La2RuCuC (P4/mmm)

This crystal was derived from La2CoCuC (P4/mmm) by replacing Co by Ru.

Structure relaxed by r2SCAN in a DFT program. Relaxed separately: the hybrid HSE06.

Computing times, on virtual CPUs of a shared Intel Xeon server
Method | k-points | One run
r2SCAN | 7×7×10 | 73 s on 1 CPU
r2SCAN+rVV10 | 7×7×10 | 49 s on 1 CPU
HISS | 6×6×8 | 1.8 min on 4 CPUs
HSE06 | 6×6×8 | 1.7 min on 4 CPUs
One run is the wall time to compute the 5-atom cell from scratch, at fixed geometry with those k-points, plus any analysis of its bands, orbitals and charges, which differs between methods.

A machine-learned potential finds that this structure, once disturbed, distorts and gains at least 9 meV per atom. The formation energy's elemental references include diamond-cubic C. The plasma energy is the unscreened one, from the bands' slopes on the Fermi surface, which was sampled on a fine grid of its own, and not on the k-mesh. It is not the plasmon's energy, which is shifted by transitions between bands. Among metals that have been measured, Drude fits to optical data mostly come within 10% of such values for simple and noble metals. They are up to about 40% lower for transition metals and their compounds, and lower still for strongly correlated ones. The mean over directions is a root mean square. The product ρλ of resistivity and mean free path follows from the Fermi surface alone, which was sampled on a fine grid of its own, and not on the k-mesh. It assumes one mean free path λ for all electrons, and gives neither ρ nor λ by itself. The smaller it is, the less resistivity a thin film's or wire's surfaces add. As a guide to real films it is rough: among metals that have been measured, fits to resistivity against thickness match it for some, and are larger for most, at times tenfold. The mean over directions is a harmonic one, and can be far from the value in any one direction: here the values in the basal plane and along c differ by a factor of up to 1.8. HSE06 tends to make a metal's bands too wide and its moments too large, so a GGA is often nearer to measurement.

data_La2RuCuC
_symmetry_space_group_name_H-M 'P4/mmm'
_symmetry_Int_Tables_number 123
_cell_length_a 5.293
_cell_length_b 5.293
_cell_length_c 3.877
_cell_angle_alpha 90
_cell_angle_beta 90
_cell_angle_gamma 90
loop_
_atom_site_label
_atom_site_fract_x
_atom_site_fract_y
_atom_site_fract_z
C1 0 0 0.5
Ru1 0 0 0
Cu1 0.5 0.5 0
La1 0 0.5 0.5

Formation energy (eV/atom): r2SCAN gives −0.239, HSE06 gives −0.271
Volume per atom (Å³): r2SCAN gives 21.72, HSE06 gives 21.69
Drude plasma energy (mean over directions), in eV: r2SCAN gives 4.31
Resistivity times mean free path, ρλ (mean over directions), in 10⁻¹⁶ Ω m²: r2SCAN gives 15.5

It has no band gap in r2SCAN, and the states at the Fermi level are mainly La d and Ru d. It has none in HISS or HSE06 either.

At 0 K, PBEsol in a DFT program finds a vibration that is very soft or unstable, though HSE06 finds no imaginary vibration at the zone centre.